Crystal record: FeAg12Cd3 (Pmm2)

The starting structure is that of Au12ZnIn3 (Pmm2), with Zn replaced by Fe, Au replaced by Ag, and In replaced by Cd.

VASP relaxed the atoms and the lattice in PBE, with PBE PAW potentials (Fe_pv, Ag, Cd), a 520 eV cutoff, Gaussian smearing of 0.1 eV and 6×2×5 k-points along the computed cell's own vectors. The spins are collinear and spin–orbit coupling is left out, so no moment has an orbital part. An atom's moment is the part within a sphere round it, so the atoms' moments needn't add up to the cell's. In a test, such moments on V to Ni lay typically 0.2 to 0.4 μB from measured ordered moments.

Computing times, on virtual CPUs of a shared server
Method | k-points | Work | Runs | Total CPU time
PBE (VASP) | 6×2×5 | 1 cell of 16 atoms, relaxed | 3 | 1.7 h
A total includes any relaxation, mostly from another method's geometry, and further runs for band edges, spin states, other properties or references, whose cells and meshes can differ.

The PBE formation energy is against the pure elements, each relaxed by the same method, and has no fitted corrections. In a test on known compounds, such values lay typically 0.05 eV per atom from measured enthalpies, and over 0.18 in one case of ten.

The crystal is orthorhombic (Pmm2). Its 16-atom cell in POSCAR format:
FeAg12Cd3
1.0
4.8301 0 0
0 11.8756 0
0 0 5.0429
Fe Ag Cd
1 12 3
Direct
0.5 0 0.3382
0 0 0.6537
0 0.5 0.6765
0.5 0.7592 0.3271
0.5 0.2408 0.3271
0.5 0.1185 0.8339
0.5 0.6277 0.8312
0.5 0.8815 0.8339
0.5 0.3723 0.8312
0 0.1194 0.1662
0 0.6268 0.1717
0 0.8806 0.1662
0 0.3732 0.1717
0.5 0.5 0.3306
0 0.7519 0.6703
0 0.2481 0.6703

Spin moments in μB, in the same order of atoms:
PBE: 3.07 0.00 0.00 −0.01 −0.01 0.00 0.00 0.00 0.00 0.00 0.00 0.00 0.00 0.00 0.00 0.00

Property | Method and value
Net spin moment of the 16-atom cell | PBE gives 3.01 μB
Formation energy | PBE gives 0.046 eV/atom
Volume | PBE gives 18.08 Å³ per atom

In PBE the state given has parallel spins, and no gap or one of under 0.1 eV. Its spins started with sizes of 3 μB on Fe. The crystal was relaxed from a start with parallel spins. No other order was tried, so the true one is left open. The relaxation kept the symmetry of the atoms and their starting spins. Any distortions of under 0.02 Å were then averaged out.

As the formation energy is positive, the crystal is unstable against its elements in this method.